Relaxed structures: YGa2Sb

One point defect at a time was put into YGa2Sb: Y vacancy; Y-on-Sb antisite; H interstitial. The perfect cell has 32 atoms. Its lattice was held, and the atoms relaxed.

A neutral Y vacancy in YGa2Sb (P4/mmm), 32-atom cell, relaxed in r2SCAN:
{"group": "I4/mmm", "cell": {"a": 9.002, "c": 17.341}, "sites": [["Ga", "16n", 0, 0.2339, 0.1198], ["Ga", "16n", 0, 0.2517, 0.3761], ["Sb", "8f", 0.25, 0.25, 0.25], ["Sb", "8h", 0.24, 0.24, 0], ["Y", "2b", 0, 0, 0.5], ["Y", "4c", 0, 0.5, 0], ["Y", "4d", 0, 0.5, 0.25], ["Y", "4e", 0, 0, 0.2507]]}

A neutral Y vacancy in YGa2Sb (P4/mmm), 32-atom cell, relaxed in PBEsol:
{"group": "I4/mmm", "cell": {"a": 8.901, "c": 17.16}, "sites": [["Ga", "16n", 0, 0.236, 0.1208], ["Ga", "16n", 0, 0.2517, 0.3763], ["Sb", "8f", 0.25, 0.25, 0.25], ["Sb", "8h", 0.2409, 0.2409, 0], ["Y", "2b", 0, 0, 0.5], ["Y", "4c", 0, 0.5, 0], ["Y", "4d", 0, 0.5, 0.25], ["Y", "4e", 0, 0, 0.2514]]}

A neutral Y-on-Sb antisite in YGa2Sb (P4/mmm), 32-atom cell, relaxed in r2SCAN:
{"group": "I4/mmm", "cell": {"a": 9.002, "c": 17.341}, "sites": [["Ga", "16n", 0, 0.25, 0.3831], ["Ga", "16n", 0, 0.2635, 0.1284], ["Sb", "2a", 0, 0, 0], ["Sb", "4c", 0, 0.5, 0], ["Sb", "4d", 0, 0.5, 0.25], ["Sb", "4e", 0, 0, 0.2613], ["Y", "2b", 0, 0, 0.5], ["Y", "8f", 0.25, 0.25, 0.25], ["Y", "8h", 0.2357, 0.2357, 0]]}

A neutral Y-on-Sb antisite in YGa2Sb (P4/mmm), 32-atom cell, relaxed in PBEsol:
{"group": "I4/mmm", "cell": {"a": 8.901, "c": 17.16}, "sites": [["Ga", "16n", 0, 0.2503, 0.3819], ["Ga", "16n", 0, 0.2581, 0.1281], ["Sb", "2a", 0, 0, 0], ["Sb", "4c", 0, 0.5, 0], ["Sb", "4d", 0, 0.5, 0.25], ["Sb", "4e", 0, 0, 0.2598], ["Y", "2b", 0, 0, 0.5], ["Y", "8f", 0.25, 0.25, 0.25], ["Y", "8h", 0.2365, 0.2365, 0]]}

A neutral H interstitial in YGa2Sb (P4/mmm), 32-atom cell, relaxed in r2SCAN:
{"group": "I4/mmm", "cell": {"a": 9.002, "c": 17.341}, "sites": [["Ga", "8i", 0, 0.255, 0], ["Ga", "8j", 0, 0.2851, 0.5], ["Ga", "16n", 0, 0.2381, 0.2502], ["H", "2b", 0, 0, 0.5], ["Sb", "4e", 0, 0, 0.1197], ["Sb", "4e", 0, 0, 0.388], ["Sb", "8g", 0, 0.5, 0.1325], ["Y", "16m", 0.2491, 0.2491, 0.374]]}

A neutral H interstitial in YGa2Sb (P4/mmm), 32-atom cell, relaxed in PBEsol:
{"group": "I4/mmm", "cell": {"a": 8.901, "c": 17.16}, "sites": [["Ga", "8i", 0, 0.2537, 0], ["Ga", "8j", 0, 0.2723, 0.5], ["Ga", "16n", 0, 0.2431, 0.2501], ["H", "2b", 0, 0, 0.5], ["Sb", "4e", 0, 0, 0.1206], ["Sb", "4e", 0, 0, 0.3833], ["Sb", "8g", 0, 0.5, 0.1312], ["Y", "16m", 0.2497, 0.2497, 0.3743]]}
